Relaxed structures: W5Ge3

Shear strain was applied to W5Ge3 between [100] and [001]. The strain is the decrease of the right angle between them, in hundredths of a radian. Only the atoms relaxed in the strained cells.

W5Ge3 (I4/mcm), relaxed in r2SCAN (VASP):
{"group": "I4/mcm", "cell": {"a": 9.826, "c": 5.02}, "sites": [["Ge", "4a", 0, 0, 0.25], ["Ge", "8h", 0.1697, 0.3303, 0.5], ["W", "4b", 0, 0.5, 0.25], ["W", "16k", 0.0748, 0.2302, 0]]}

W5Ge3 (I4/mcm), +1.5% shear strain between [100] and [001], relaxed in r2SCAN (VASP):
{"group": "C2/c", "cell": {"a": 10.967, "b": 9.827, "c": 5.019, "beta": 116.37}, "sites": [["Ge", "4e", 0, 0.0001, 0.75], ["Ge", "8f", 0.1696, 0.3302, 0.6689], ["W", "4e", 0, 0.4998, 0.75], ["W", "8f", 0.0749, 0.2301, 0.0755], ["W", "8f", 0.2302, 0.0747, 0.7321]]}

W5Ge3 (I4/mcm), +1.5% shear strain between [100] and [001], relaxed in PBEsol (VASP):
{"group": "C2/c", "cell": {"a": 10.931, "b": 9.794, "c": 5.003, "beta": 116.37}, "sites": [["Ge", "4e", 0, 0, 0.75], ["Ge", "8f", 0.1699, 0.3299, 0.6689], ["W", "4e", 0, 0.4997, 0.75], ["W", "8f", 0.0745, 0.2303, 0.0747], ["W", "8f", 0.2304, 0.0743, 0.7322]]}

W5Ge3 (I4/mcm), +3% shear strain between [100] and [001], relaxed in r2SCAN (VASP):
{"group": "C2/c", "cell": {"a": 10.901, "b": 9.827, "c": 5.02, "beta": 115.69}, "sites": [["Ge", "4e", 0, 0.0003, 0.75], ["Ge", "8f", 0.1695, 0.33, 0.668], ["W", "4e", 0, 0.4996, 0.75], ["W", "8f", 0.0751, 0.23, 0.0764], ["W", "8f", 0.2305, 0.0744, 0.7342]]}

W5Ge3 (I4/mcm), +3% shear strain between [100] and [001], relaxed in PBEsol (VASP):
{"group": "C2/c", "cell": {"a": 10.864, "b": 9.794, "c": 5.003, "beta": 115.69}, "sites": [["Ge", "4e", 0, 0.0001, 0.75], ["Ge", "8f", 0.1698, 0.3297, 0.6677], ["W", "4e", 0, 0.4994, 0.75], ["W", "8f", 0.0747, 0.2302, 0.0752], ["W", "8f", 0.2307, 0.074, 0.7344]]}

W5Ge3 (I4/mcm), +4.5% shear strain between [100] and [001], relaxed in r2SCAN (VASP):
{"group": "C2/c", "cell": {"a": 10.834, "b": 9.827, "c": 5.02, "beta": 115.0}, "sites": [["Ge", "4e", 0, 0.0005, 0.75], ["Ge", "8f", 0.1692, 0.3296, 0.6668], ["W", "4e", 0, 0.4993, 0.75], ["W", "8f", 0.0754, 0.2299, 0.0773], ["W", "8f", 0.2309, 0.074, 0.7366]]}

W5Ge3 (I4/mcm), +4.5% shear strain between [100] and [001], relaxed in PBEsol (VASP):
{"group": "C2/c", "cell": {"a": 10.798, "b": 9.794, "c": 5.004, "beta": 115.0}, "sites": [["Ge", "4e", 0, 0.0001, 0.75], ["Ge", "8f", 0.1695, 0.3292, 0.666], ["W", "4e", 0, 0.4991, 0.75], ["W", "8f", 0.075, 0.23, 0.0757], ["W", "8f", 0.2311, 0.0736, 0.737]]}
